Relaxed structures: SrNiSeO6

Hydrostatic pressure was applied to SrNiSeO6. The atoms and the lattice relaxed at each pressure.

SrNiSeO6 (P312), relaxed in SG4 (VASP):
{"group": "P312", "cell": {"a": 4.855, "c": 5.428}, "sites": [["Ni", "1d", "1/3", "2/3", 0.5], ["O", "6l", 0.3837, 0.0089, 0.6901], ["Se", "1f", "2/3", "1/3", 0.5], ["Sr", "1a", 0, 0, 0]]}

SrNiSeO6 (P312), relaxed in revTPSS (VASP):
{"group": "P312", "cell": {"a": 4.879, "c": 5.472}, "sites": [["Ni", "1d", "1/3", "2/3", 0.5], ["O", "6l", 0.3838, 0.0099, 0.6899], ["Se", "1f", "2/3", "1/3", 0.5], ["Sr", "1a", 0, 0, 0]]}

SrNiSeO6 (P312), at 2 GPa, relaxed in r2SCAN (our DFT code):
{"group": "P312", "cell": {"a": 4.82, "c": 5.393}, "sites": [["Ni", "1d", "1/3", "2/3", 0.5], ["O", "6l", 0.3835, 0.0096, 0.6897], ["Se", "1f", "2/3", "1/3", 0.5], ["Sr", "1a", 0, 0, 0]]}

SrNiSeO6 (P312), at 2 GPa, relaxed in PBEsol (VASP):
{"group": "P312", "cell": {"a": 4.837, "c": 5.36}, "sites": [["Ni", "1d", "1/3", "2/3", 0.5], ["O", "6l", 0.3833, 0.0081, 0.6925], ["Se", "1f", "2/3", "1/3", 0.5], ["Sr", "1a", 0, 0, 0]]}

SrNiSeO6 (P312), at 2 GPa, relaxed in SG4 (VASP):
{"group": "P312", "cell": {"a": 4.836, "c": 5.375}, "sites": [["Ni", "1d", "1/3", "2/3", 0.5], ["O", "6l", 0.3835, 0.0087, 0.6918], ["Se", "1f", "2/3", "1/3", 0.5], ["Sr", "1a", 0, 0, 0]]}

SrNiSeO6 (P312), at 2 GPa, relaxed in LDA (our DFT code):
{"group": "P312", "cell": {"a": 4.781, "c": 5.288}, "sites": [["Ni", "1d", "1/3", "2/3", 0.5], ["O", "6l", 0.3822, 0.0075, 0.6927], ["Se", "1f", "2/3", "1/3", 0.5], ["Sr", "1a", 0, 0, 0]]}

SrNiSeO6 (P312), at 2 GPa, relaxed in revTPSS (VASP):
{"group": "P312", "cell": {"a": 4.86, "c": 5.42}, "sites": [["Ni", "1d", "1/3", "2/3", 0.5], ["O", "6l", 0.3837, 0.0097, 0.6916], ["Se", "1f", "2/3", "1/3", 0.5], ["Sr", "1a", 0, 0, 0]]}

SrNiSeO6 (P312), at 4 GPa, relaxed in r2SCAN (our DFT code):
{"group": "P312", "cell": {"a": 4.804, "c": 5.347}, "sites": [["Ni", "1d", "1/3", "2/3", 0.5], ["O", "6l", 0.3834, 0.0094, 0.6911], ["Se", "1f", "2/3", "1/3", 0.5], ["Sr", "1a", 0, 0, 0]]}

SrNiSeO6 (P312), at 4 GPa, relaxed in PBEsol (VASP):
{"group": "P312", "cell": {"a": 4.821, "c": 5.312}, "sites": [["Ni", "1d", "1/3", "2/3", 0.5], ["O", "6l", 0.3833, 0.0079, 0.6941], ["Se", "1f", "2/3", "1/3", 0.5], ["Sr", "1a", 0, 0, 0]]}

SrNiSeO6 (P312), at 4 GPa, relaxed in SG4 (VASP):
{"group": "P312", "cell": {"a": 4.819, "c": 5.327}, "sites": [["Ni", "1d", "1/3", "2/3", 0.5], ["O", "6l", 0.3835, 0.0084, 0.6934], ["Se", "1f", "2/3", "1/3", 0.5], ["Sr", "1a", 0, 0, 0]]}

SrNiSeO6 (P312), at 4 GPa, relaxed in LDA (our DFT code):
{"group": "P312", "cell": {"a": 4.766, "c": 5.244}, "sites": [["Ni", "1d", "1/3", "2/3", 0.5], ["O", "6l", 0.3822, 0.0074, 0.6942], ["Se", "1f", "2/3", "1/3", 0.5], ["Sr", "1a", 0, 0, 0]]}

SrNiSeO6 (P312), at 4 GPa, relaxed in revTPSS (VASP):
{"group": "P312", "cell": {"a": 4.842, "c": 5.371}, "sites": [["Ni", "1d", "1/3", "2/3", 0.5], ["O", "6l", 0.3836, 0.0095, 0.6932], ["Se", "1f", "2/3", "1/3", 0.5], ["Sr", "1a", 0, 0, 0]]}

SrNiSeO6 (P312), at 6 GPa, relaxed in r2SCAN (our DFT code):
{"group": "P312", "cell": {"a": 4.789, "c": 5.304}, "sites": [["Ni", "1d", "1/3", "2/3", 0.5], ["O", "6l", 0.3834, 0.0093, 0.6925], ["Se", "1f", "2/3", "1/3", 0.5], ["Sr", "1a", 0, 0, 0]]}

SrNiSeO6 (P312), at 6 GPa, relaxed in PBEsol (VASP):
{"group": "P312", "cell": {"a": 4.805, "c": 5.266}, "sites": [["Ni", "1d", "1/3", "2/3", 0.5], ["O", "6l", 0.3834, 0.0078, 0.6956], ["Se", "1f", "2/3", "1/3", 0.5], ["Sr", "1a", 0, 0, 0]]}

SrNiSeO6 (P312), at 6 GPa, relaxed in SG4 (VASP):
{"group": "P312", "cell": {"a": 4.803, "c": 5.281}, "sites": [["Ni", "1d", "1/3", "2/3", 0.5], ["O", "6l", 0.3835, 0.0082, 0.6949], ["Se", "1f", "2/3", "1/3", 0.5], ["Sr", "1a", 0, 0, 0]]}

SrNiSeO6 (P312), at 6 GPa, relaxed in LDA (our DFT code):
{"group": "P312", "cell": {"a": 4.752, "c": 5.202}, "sites": [["Ni", "1d", "1/3", "2/3", 0.5], ["O", "6l", 0.3823, 0.0073, 0.6956], ["Se", "1f", "2/3", "1/3", 0.5], ["Sr", "1a", 0, 0, 0]]}

SrNiSeO6 (P312), at 6 GPa, relaxed in revTPSS (VASP):
{"group": "P312", "cell": {"a": 4.825, "c": 5.326}, "sites": [["Ni", "1d", "1/3", "2/3", 0.5], ["O", "6l", 0.3836, 0.0093, 0.6947], ["Se", "1f", "2/3", "1/3", 0.5], ["Sr", "1a", 0, 0, 0]]}
